Crystal record: Ti3Ta2NbW3Al3 (Imm2)

This crystal was modelled from TiNbWAl (F-43m) by replacing 66.7% of the Nb by Ta in an ordered pattern.

Our DFT code relaxed the cell in r2SCAN, with our DFT code's soft PAW datasets, plane waves to 500 eV, Gaussian smearing of 0.1 eV. A copy was also relaxed with PBEsol (our DFT code), the machine-learned potential SevenNet-0 and the hybrid HSE06 (our DFT code).

Computing times, on virtual CPUs of a shared AMD EPYC server
Method | k-points | One run
r2SCAN (our DFT code) | 7×7×7 | 2.6 min on 1 CPU
PBEsol (our DFT code) | 7×7×7 | 2.4 min on 1 CPU
LAK (VASP) | 7×7×7 | not given
HSE06 (our DFT code) | 7×7×7 | 59 s on 12 CPUs
SevenNet-0 | n/a | under 1 s on 1 CPU
One run is the wall time to compute the 12-atom cell from scratch, at fixed geometry with those k-points, plus any analysis of its bands, orbitals and charges, which differs between methods.

Property | r2SCAN | PBEsol | SevenNet-0 | HSE06
Formation energy (eV/atom) | −0.220 | −0.173 | −0.250 | −0.235
Volume per atom (Å³) | 16.37 | 16.08 | 16.50 | 16.29
Bulk modulus (GPa) | n/a | 188 | 158 | 193
Shear modulus (GPa) | n/a | 60 | 17 | 79
Debye temperature from elasticity (K) | n/a | 317 | 173 | 362

It has no band gap in r2SCAN.

At 0 K, r2SCAN finds no imaginary vibration at the zone centre.

{"space_group": "Imm2 (No. 44)", "abc_angstrom": [4.523, 13.568, 6.403], "angles": [90, 90, 90], "sites": [["Al", "4d", 0, 0.1668, 0.7499], ["Al", "2b", 0.5, 0, 0.2501], ["Ti", "2a", 0, 0, 0.9997], ["Ti", "4d", 0, 0.3328, 0.0003], ["Ta", "4d", 0, 0.3335, 0.4999], ["Nb", "2a", 0, 0, 0.5001], ["W", "2b", 0, 0.5, 0.2499], ["W", "4d", 0, 0.1668, 0.25]]}